Monoclinic LaRuSn from first principles

The starting structure is a calculated one from the Open Quantum Materials Database.

Method
r2SCAN: meta-GGA DFT (our DFT code), gave the structure
HSE06: hybrid DFT (our DFT code), at the r2SCAN geometry
PBEsol: plane-wave DFT (our DFT code), relaxed for itself
PET-OMAD-S: machine-learned potential, relaxed for itself

Computing times, on virtual CPUs of a shared Intel Xeon server
Method | k-points | One run
r2SCAN (our DFT code) | 8×8×7 | 2.3 min on 2 CPUs
r2SCAN (VASP) | 8×8×7 | not given
PBEsol (our DFT code) | 8×8×7 | 1.9 min on 1 CPU
r2SCAN+SOC (our DFT code) | 8×8×7 | 2.9 min on 4 CPUs
HSE06 (our DFT code) | 8×8×7 | 3.8 min on 8 CPUs
PET-OMAD-S | n/a | under 1 s on 1 CPU
One run is the wall time to compute the 6-atom cell from scratch, at fixed geometry with those k-points, plus any analysis of its bands, orbitals and charges, which differs between methods.

HSE06 tends to make a metal's bands too wide and its moments too large, so a GGA is often nearer to measurement. The density of states is a broadened average over interpolated bands, and can be 20% or more from the value at the Fermi level itself.

Structure
The crystal is monoclinic, C2/m (No. 12), with a = 11.866 Å, b = 4.867 Å, c = 5.178 Å, β = 104.2°. Its sites are Ru 4i (0.8120, 0, 0.150); Sn 4i (0.4083, 0, 0.174); La 4i (0.1301, 0, 0.328).

Properties
Property | r2SCAN | HSE06 | PBEsol | PET-OMAD-S
Formation energy (eV/atom) | −0.631 | n/a | −0.565 | −0.579
Volume per atom (Å³) | 24.15 | n/a | 23.23 | 23.28
Bulk modulus (GPa) | n/a | n/a | 82 | 77
Density of states at E_F (states/eV per atom) | 0.40 | 0.28 | 0.46 | n/a
Shear modulus (GPa) | n/a | n/a | 38 | 41
Debye temperature from elasticity (K) | n/a | n/a | 246 | 255
Highest phonon at Γ (cm⁻¹) | n/a | n/a | 229 | 223

It has no band gap in r2SCAN. It has none in HSE06 either.

Stability
At 0 K, PBEsol finds no imaginary vibration at the zone centre.